KZn2AlO4 (I-42m)

This crystal was built from LiZn2AlO4 (I-42m) by replacing Li by K.

Structure relaxed by r2SCAN in the program VASP. Relaxed separately: the hybrid HSE06 (VASP).

Computing times, on virtual CPUs of a shared Intel Xeon server
Method | k-points | One run
r2SCAN (VASP) | 8×8×8 | 4.6 min on 2 CPUs
r2SCAN+D4 (VASP) | 8×8×8 | 4.7 min on 6 CPUs
LC-ωPBE (VASP) | 4×4×4 | 9.6 min on 16 CPUs
HSE06 (VASP) | 4×4×4 | 12 min on 16 CPUs
RPA@r2SCAN (VASP) | n/a | 40 min on 16 CPUs
One run is the wall time to compute the 8-atom cell from scratch, at fixed geometry with those k-points, plus any analysis of its bands, orbitals and charges, which differs between methods. Semilocal runs correct the energies, forces and stresses of LC-ωPBE (VASP) and HSE06 (VASP) for a coarse k-mesh, and a single run's time leaves them out. The RPA's time for a cell covers about twenty starts of its program, on the primitive cell and several k-meshes, which count as one run.

The cell's proportions changed by 33% as it relaxed. A mobility here is the drift mobility that phonons alone allow, with no impurities, defects or alloy disorder; a Hall mobility can be 0.6 to 2 times that. It is from the Boltzmann equation at the r2SCAN geometry, with bands fitted to a separate HSE06 run and spin–orbit coupling added. The phonons and couplings are PBEsol's, as the program for them takes no meta-GGA. The phonons are adjusted to match the speeds of sound and zone-centre vibrations of r2SCAN (VASP), and PBEsol's permittivity is lowered by a rule tuned to measured ones. In tests with r2SCAN the mobility was 0.7 to 1.2 times the highest measured one for the purest crystals (Si, Ge, GaAs and InP). Across 33 crystals this ratio was typically 1.3, as it was with PBEsol, and between 0.8 and 5 in four cases out of five. A change of under about 10% can be numerical. The HSE06 k-mesh is coarse, which can put its gap about 0.05 eV off.

Band gap (eV): r2SCAN gives 2.46, HSE06 gives 3.58
Formation energy (eV/atom): r2SCAN gives −2.126, HSE06 gives −1.986
Volume per atom (Å³): r2SCAN gives 12.41, HSE06 gives 12.62
Electron mobility at 300 K (mean over directions), in cm²/(V s): r2SCAN gives 135

In r2SCAN the gap is indirect; the valence edge is mainly O p; the conduction edge is mainly Zn s and O s. LC-ωPBE typically makes a semiconductor's gap 4.5 eV too wide. The hybrid LC-ωPBE in the program VASP disagrees on the band gap, giving 9.07 eV.

At 0 K, r2SCAN finds no imaginary vibration at the zone centre. The RPA's numerical error is about 5 meV per atom in a crystal with a clear gap and 15 in one without, or at times three times that, so it doesn't resolve smaller differences. In RPA@r2SCAN (VASP), at the r2SCAN geometry, this crystal's formation energy from the elements is −2.170 eV/atom.

{"space_group": "I-42m (No. 121)", "abc_angstrom": [5.158, 5.158, 7.463], "angles": [90, 90, 90], "sites": [["K", "2a", 0, 0, 0], ["O", "8i", 0.3085, 0.3085, 0.1453], ["Al", "2b", 0, 0, 0.5], ["Zn", "4d", 0, 0.5, 0.25]]}